Relaxed structures: Sr3PdAs4

Biaxial strain was applied to Sr3PdAs4 in the (001) plane. Positive strain is tensile. Indices refer to the conventional cell of the ordered crystal (Immm). The atoms and the rest of the lattice relaxed, so that the only stress is the imposed one.

Sr3PdAs4 (Immm), relaxed in PBEsol (our DFT code):
{"group": "Immm", "cell": {"a": 4.718, "b": 5.78, "c": 15.481}, "sites": [["As", "8l", 0, 0.2837, 0.38], ["Pd", "2c", 0, 0, 0.5], ["Sr", "2a", 0, 0, 0], ["Sr", "4j", 0, 0.5, 0.1914]]}

Sr3PdAs4 (Immm), relaxed in SOGGA (VASP):
{"group": "Immm", "cell": {"a": 4.71, "b": 5.761, "c": 15.452}, "sites": [["As", "8l", 0, 0.2832, 0.3802], ["Pd", "2c", 0, 0, 0.5], ["Sr", "2a", 0, 0, 0], ["Sr", "4j", 0, 0.5, 0.1916]]}

Sr3PdAs4 (Immm), relaxed in rev-vdW-DF2 (VASP):
{"group": "Immm", "cell": {"a": 4.737, "b": 5.87, "c": 15.588}, "sites": [["As", "8l", 0, 0.2842, 0.3795], ["Pd", "2c", 0, 0, 0.5], ["Sr", "2a", 0, 0, 0], ["Sr", "4j", 0, 0.5, 0.1909]]}

Sr3PdAs4 (Immm), relaxed in r2SCAN+rVV10 (our DFT code):
{"group": "Immm", "cell": {"a": 4.753, "b": 5.809, "c": 15.574}, "sites": [["As", "8l", 0, 0.2857, 0.3801], ["Pd", "2c", 0, 0, 0.5], ["Sr", "2a", 0, 0, 0], ["Sr", "4j", 0, 0.5, 0.1912]]}

Sr3PdAs4 (Immm), relaxed in HSE06 (our DFT code):
{"group": "Immm", "cell": {"a": 4.819, "b": 5.762, "c": 15.716}, "sites": [["As", "8l", 0, 0.283, 0.3804], ["Pd", "2c", 0, 0, 0.5], ["Sr", "2a", 0, 0, 0], ["Sr", "4j", 0, 0.5, 0.1926]]}

Sr3PdAs4 (Immm), relaxed in HSE12s (our DFT code):
{"group": "Immm", "cell": {"a": 4.816, "b": 5.753, "c": 15.729}, "sites": [["As", "8l", 0, 0.2833, 0.3805], ["Pd", "2c", 0, 0, 0.5], ["Sr", "2a", 0, 0, 0], ["Sr", "4j", 0, 0.5, 0.1928]]}

Sr3PdAs4 (Immm), relaxed in LDA (SIESTA):
{"group": "Immm", "cell": {"a": 4.646, "b": 5.814, "c": 15.329}, "sites": [["As", "8l", 0, 0.2839, 0.379], ["Pd", "2c", 0, 0, 0.5], ["Sr", "2a", 0, 0, 0], ["Sr", "4j", 0, 0.5, 0.1908]]}

Sr3PdAs4 (Immm), -1.2% biaxial strain in the (001) plane, relaxed in r2SCAN (our DFT code):
{"group": "Immm", "cell": {"a": 4.727, "b": 5.755, "c": 15.808}, "sites": [["As", "8l", 0, 0.2844, 0.3803], ["Pd", "2c", 0, 0, 0.5], ["Sr", "2a", 0, 0, 0], ["Sr", "4j", 0, 0.5, 0.1927]]}

Sr3PdAs4 (Immm), -1.2% biaxial strain in the (001) plane, relaxed in PBEsol (our DFT code):
{"group": "Immm", "cell": {"a": 4.661, "b": 5.711, "c": 15.653}, "sites": [["As", "8l", 0, 0.2823, 0.3802], ["Pd", "2c", 0, 0, 0.5], ["Sr", "2a", 0, 0, 0], ["Sr", "4j", 0, 0.5, 0.1933]]}

Sr3PdAs4 (Immm), -1.2% biaxial strain in the (001) plane, relaxed in SOGGA (VASP):
{"group": "Immm", "cell": {"a": 4.654, "b": 5.692, "c": 15.627}, "sites": [["As", "8l", 0, 0.2817, 0.3803], ["Pd", "2c", 0, 0, 0.5], ["Sr", "2a", 0, 0, 0], ["Sr", "4j", 0, 0.5, 0.1936]]}

Sr3PdAs4 (Immm), -1.2% biaxial strain in the (001) plane, relaxed in HSE06 (our DFT code):
{"group": "Immm", "cell": {"a": 4.76, "b": 5.692, "c": 15.867}, "sites": [["As", "8l", 0, 0.2816, 0.3804], ["Pd", "2c", 0, 0, 0.5], ["Sr", "2a", 0, 0, 0], ["Sr", "4j", 0, 0.5, 0.1941]]}

Sr3PdAs4 (Immm), -1.2% biaxial strain in the (001) plane, relaxed in HSE12s (our DFT code):
{"group": "Immm", "cell": {"a": 4.757, "b": 5.683, "c": 15.877}, "sites": [["As", "8l", 0, 0.2819, 0.3806], ["Pd", "2c", 0, 0, 0.5], ["Sr", "2a", 0, 0, 0], ["Sr", "4j", 0, 0.5, 0.1943]]}

Sr3PdAs4 (Immm), +1.2% biaxial strain in the (001) plane, relaxed in r2SCAN (our DFT code):
{"group": "Immm", "cell": {"a": 4.842, "b": 5.895, "c": 15.506}, "sites": [["As", "8l", 0, 0.2869, 0.3801], ["Pd", "2c", 0, 0, 0.5], ["Sr", "2a", 0, 0, 0], ["Sr", "4j", 0, 0.5, 0.1895]]}

Sr3PdAs4 (Immm), +1.2% biaxial strain in the (001) plane, relaxed in PBEsol (our DFT code):
{"group": "Immm", "cell": {"a": 4.775, "b": 5.85, "c": 15.317}, "sites": [["As", "8l", 0, 0.285, 0.3799], ["Pd", "2c", 0, 0, 0.5], ["Sr", "2a", 0, 0, 0], ["Sr", "4j", 0, 0.5, 0.1896]]}

Sr3PdAs4 (Immm), +1.2% biaxial strain in the (001) plane, relaxed in SOGGA (VASP):
{"group": "Immm", "cell": {"a": 4.767, "b": 5.83, "c": 15.283}, "sites": [["As", "8l", 0, 0.2846, 0.3801], ["Pd", "2c", 0, 0, 0.5], ["Sr", "2a", 0, 0, 0], ["Sr", "4j", 0, 0.5, 0.1897]]}

Sr3PdAs4 (Immm), +1.2% biaxial strain in the (001) plane, relaxed in HSE06 (our DFT code):
{"group": "Immm", "cell": {"a": 4.876, "b": 5.83, "c": 15.576}, "sites": [["As", "8l", 0, 0.2844, 0.3803], ["Pd", "2c", 0, 0, 0.5], ["Sr", "2a", 0, 0, 0], ["Sr", "4j", 0, 0.5, 0.1912]]}

Sr3PdAs4 (Immm), +1.2% biaxial strain in the (001) plane, relaxed in HSE12s (our DFT code):
{"group": "Immm", "cell": {"a": 4.873, "b": 5.821, "c": 15.591}, "sites": [["As", "8l", 0, 0.2847, 0.3805], ["Pd", "2c", 0, 0, 0.5], ["Sr", "2a", 0, 0, 0], ["Sr", "4j", 0, 0.5, 0.1915]]}

Sr3PdAs4 (Immm), +2.4% biaxial strain in the (001) plane, relaxed in r2SCAN (our DFT code):
{"group": "Immm", "cell": {"a": 4.9, "b": 5.965, "c": 15.362}, "sites": [["As", "8l", 0, 0.288, 0.38], ["Pd", "2c", 0, 0, 0.5], ["Sr", "2a", 0, 0, 0], ["Sr", "4j", 0, 0.5, 0.1881]]}

Sr3PdAs4 (Immm), +2.4% biaxial strain in the (001) plane, relaxed in PBEsol (our DFT code):
{"group": "Immm", "cell": {"a": 4.831, "b": 5.919, "c": 15.158}, "sites": [["As", "8l", 0, 0.2862, 0.3798], ["Pd", "2c", 0, 0, 0.5], ["Sr", "2a", 0, 0, 0], ["Sr", "4j", 0, 0.5, 0.1879]]}

Sr3PdAs4 (Immm), +2.4% biaxial strain in the (001) plane, relaxed in SOGGA (VASP):
{"group": "Immm", "cell": {"a": 4.823, "b": 5.9, "c": 15.12}, "sites": [["As", "8l", 0, 0.2859, 0.38], ["Pd", "2c", 0, 0, 0.5], ["Sr", "2a", 0, 0, 0], ["Sr", "4j", 0, 0.5, 0.1879]]}

Sr3PdAs4 (Immm), +2.4% biaxial strain in the (001) plane, relaxed in rev-vdW-DF2 (VASP):
{"group": "Immm", "cell": {"a": 4.851, "b": 6.012, "c": 15.261}, "sites": [["As", "8l", 0, 0.2866, 0.3792], ["Pd", "2c", 0, 0, 0.5], ["Sr", "2a", 0, 0, 0], ["Sr", "4j", 0, 0.5, 0.1872]]}

Sr3PdAs4 (Immm), +2.4% biaxial strain in the (001) plane, relaxed in r2SCAN+rVV10 (our DFT code):
{"group": "Immm", "cell": {"a": 4.868, "b": 5.949, "c": 15.273}, "sites": [["As", "8l", 0, 0.2881, 0.3798], ["Pd", "2c", 0, 0, 0.5], ["Sr", "2a", 0, 0, 0], ["Sr", "4j", 0, 0.5, 0.1879]]}

Sr3PdAs4 (Immm), +2.4% biaxial strain in the (001) plane, relaxed in HSE06 (our DFT code):
{"group": "Immm", "cell": {"a": 4.933, "b": 5.899, "c": 15.435}, "sites": [["As", "8l", 0, 0.2857, 0.3803], ["Pd", "2c", 0, 0, 0.5], ["Sr", "2a", 0, 0, 0], ["Sr", "4j", 0, 0.5, 0.1899]]}

Sr3PdAs4 (Immm), +2.4% biaxial strain in the (001) plane, relaxed in HSE12s (our DFT code):
{"group": "Immm", "cell": {"a": 4.931, "b": 5.89, "c": 15.452}, "sites": [["As", "8l", 0, 0.2861, 0.3805], ["Pd", "2c", 0, 0, 0.5], ["Sr", "2a", 0, 0, 0], ["Sr", "4j", 0, 0.5, 0.1902]]}

Sr3PdAs4 (Immm), +2.4% biaxial strain in the (001) plane, relaxed in LDA (SIESTA):
{"group": "Immm", "cell": {"a": 4.758, "b": 5.954, "c": 14.988}, "sites": [["As", "8l", 0, 0.2863, 0.3786], ["Pd", "2c", 0, 0, 0.5], ["Sr", "2a", 0, 0, 0], ["Sr", "4j", 0, 0.5, 0.1869]]}

Sr3PdAs4 (Immm), +2.4% biaxial strain in the (001) plane, other dimensions held, relaxed in r2SCAN (our DFT code):
{"group": "Immm", "cell": {"a": 4.9, "b": 5.965, "c": 15.653}, "sites": [["As", "8l", 0, 0.2873, 0.3807], ["Pd", "2c", 0, 0, 0.5], ["Sr", "2a", 0, 0, 0], ["Sr", "4j", 0, 0.5, 0.1891]]}

Sr3PdAs4 (Immm), +2.4% biaxial strain in the (001) plane, other dimensions held, relaxed in PBEsol (our DFT code):
{"group": "Immm", "cell": {"a": 4.831, "b": 5.919, "c": 15.482}, "sites": [["As", "8l", 0, 0.2853, 0.3807], ["Pd", "2c", 0, 0, 0.5], ["Sr", "2a", 0, 0, 0], ["Sr", "4j", 0, 0.5, 0.1892]]}

Sr3PdAs4 (Immm), +2.4% biaxial strain in the (001) plane, other dimensions held, relaxed in SOGGA (VASP):
{"group": "Immm", "cell": {"a": 4.823, "b": 5.9, "c": 15.451}, "sites": [["As", "8l", 0, 0.2849, 0.381], ["Pd", "2c", 0, 0, 0.5], ["Sr", "2a", 0, 0, 0], ["Sr", "4j", 0, 0.5, 0.1893]]}

Sr3PdAs4 (Immm), +2.4% biaxial strain in the (001) plane, other dimensions held, relaxed in HSE06 (our DFT code):
{"group": "Immm", "cell": {"a": 4.933, "b": 5.899, "c": 15.721}, "sites": [["As", "8l", 0, 0.2849, 0.381], ["Pd", "2c", 0, 0, 0.5], ["Sr", "2a", 0, 0, 0], ["Sr", "4j", 0, 0.5, 0.1907]]}

Sr3PdAs4 (Immm), +2.4% biaxial strain in the (001) plane, other dimensions held, relaxed in HSE12s (our DFT code):
{"group": "Immm", "cell": {"a": 4.931, "b": 5.89, "c": 15.731}, "sites": [["As", "8l", 0, 0.2853, 0.3812], ["Pd", "2c", 0, 0, 0.5], ["Sr", "2a", 0, 0, 0], ["Sr", "4j", 0, 0.5, 0.191]]}
